Relaxed structures: TiV3O8

Biaxial strain was applied to TiV3O8 in the (001) plane. Positive strain is tensile. Indices refer to the conventional cell of the ordered crystal (P2/m). On the tetragonal axes of the simpler crystal in which Ti and V aren't told apart, (001) is of the type {100}. The atoms and the rest of the lattice relaxed, so that the only stress is the imposed one.

TiV3O8 (P2/m), spin-polarized, relaxed in r2SCAN (VASP):
{"group": "P2/m", "cell": {"a": 4.56, "b": 2.868, "c": 9.145, "beta": 90.37}, "sites": [["O", "2m", 0.298, 0, 0.8491], ["O", "2m", 0.3096, 0, 0.3454], ["O", "2n", 0.198, 0.5, 0.6006], ["O", "2n", 0.2047, 0.5, 0.0988], ["Ti", "1c", 0, 0, 0.5], ["V", "1a", 0, 0, 0], ["V", "2n", 0.4965, 0.5, 0.2451]]}

TiV3O8 (P2/m), -0.5% biaxial strain in the (001) plane, spin-polarized, relaxed in r2SCAN (VASP):
{"group": "P2/m", "cell": {"a": 4.537, "b": 2.854, "c": 9.2, "beta": 90.37}, "sites": [["O", "2m", 0.2945, 0, 0.8479], ["O", "2m", 0.3068, 0, 0.3441], ["O", "2n", 0.2009, 0.5, 0.5995], ["O", "2n", 0.2079, 0.5, 0.0976], ["Ti", "1c", 0, 0, 0.5], ["V", "1a", 0, 0, 0], ["V", "2n", 0.4967, 0.5, 0.245]]}

TiV3O8 (P2/m), -0.5% biaxial strain in the (001) plane, spin-polarized, relaxed in PBEsol (VASP):
{"group": "P2/m", "cell": {"a": 4.53, "b": 2.829, "c": 9.182, "beta": 90.33}, "sites": [["O", "2m", 0.2922, 0, 0.8495], ["O", "2m", 0.3062, 0, 0.3441], ["O", "2n", 0.2017, 0.5, 0.6001], ["O", "2n", 0.2082, 0.5, 0.0978], ["Ti", "1c", 0, 0, 0.5], ["V", "1a", 0, 0, 0], ["V", "2n", 0.4977, 0.5, 0.2453]]}

TiV3O8 (P2/m), +0.5% biaxial strain in the (001) plane, spin-polarized, relaxed in r2SCAN (VASP):
{"group": "P2/m", "cell": {"a": 4.583, "b": 2.883, "c": 9.089, "beta": 90.38}, "sites": [["O", "2m", 0.301, 0, 0.8503], ["O", "2m", 0.3123, 0, 0.3466], ["O", "2n", 0.1953, 0.5, 0.6017], ["O", "2n", 0.202, 0.5, 0.0998], ["Ti", "1c", 0, 0, 0.5], ["V", "1a", 0, 0, 0], ["V", "2n", 0.4966, 0.5, 0.2452]]}

TiV3O8 (P2/m), +0.5% biaxial strain in the (001) plane, spin-polarized, relaxed in PBEsol (VASP):
{"group": "P2/m", "cell": {"a": 4.576, "b": 2.858, "c": 9.07, "beta": 90.34}, "sites": [["O", "2m", 0.2983, 0, 0.8518], ["O", "2m", 0.3121, 0, 0.3466], ["O", "2n", 0.196, 0.5, 0.6023], ["O", "2n", 0.2025, 0.5, 0.1001], ["Ti", "1c", 0, 0, 0.5], ["V", "1a", 0, 0, 0], ["V", "2n", 0.4975, 0.5, 0.2454]]}

TiV3O8 (P2/m), +1% biaxial strain in the (001) plane, spin-polarized, relaxed in r2SCAN (VASP):
{"group": "P2/m", "cell": {"a": 4.606, "b": 2.897, "c": 9.033, "beta": 90.38}, "sites": [["O", "2m", 0.3038, 0, 0.8513], ["O", "2m", 0.3147, 0, 0.3477], ["O", "2n", 0.1929, 0.5, 0.6028], ["O", "2n", 0.1994, 0.5, 0.1008], ["Ti", "1c", 0, 0, 0.5], ["V", "1a", 0, 0, 0], ["V", "2n", 0.4968, 0.5, 0.2453]]}

TiV3O8 (P2/m), +1% biaxial strain in the (001) plane, spin-polarized, relaxed in PBEsol (VASP):
{"group": "P2/m", "cell": {"a": 4.598, "b": 2.872, "c": 9.012, "beta": 90.34}, "sites": [["O", "2m", 0.301, 0, 0.8529], ["O", "2m", 0.3147, 0, 0.3477], ["O", "2n", 0.1935, 0.5, 0.6034], ["O", "2n", 0.2, 0.5, 0.1011], ["Ti", "1c", 0, 0, 0.5], ["V", "1a", 0, 0, 0], ["V", "2n", 0.4975, 0.5, 0.2455]]}

TiV3O8 (P2/m), +1% biaxial strain in the (001) plane, other dimensions held, spin-polarized, relaxed in r2SCAN (VASP):
{"group": "P2/m", "cell": {"a": 4.606, "b": 2.897, "c": 9.145, "beta": 90.37}, "sites": [["O", "2m", 0.3016, 0, 0.8498], ["O", "2m", 0.3125, 0, 0.3457], ["O", "2n", 0.1951, 0.5, 0.601], ["O", "2n", 0.2016, 0.5, 0.0993], ["Ti", "1c", 0, 0, 0.5], ["V", "1a", 0, 0, 0], ["V", "2n", 0.4963, 0.5, 0.245]]}

TiV3O8 (P2/m), +1% biaxial strain in the (001) plane, other dimensions held, spin-polarized, relaxed in PBEsol (VASP):
{"group": "P2/m", "cell": {"a": 4.598, "b": 2.872, "c": 9.126, "beta": 90.33}, "sites": [["O", "2m", 0.2982, 0, 0.8514], ["O", "2m", 0.3126, 0, 0.3457], ["O", "2n", 0.1957, 0.5, 0.6017], ["O", "2n", 0.2026, 0.5, 0.0996], ["Ti", "1c", 0, 0, 0.5], ["V", "1a", 0, 0, 0], ["V", "2n", 0.4972, 0.5, 0.2451]]}
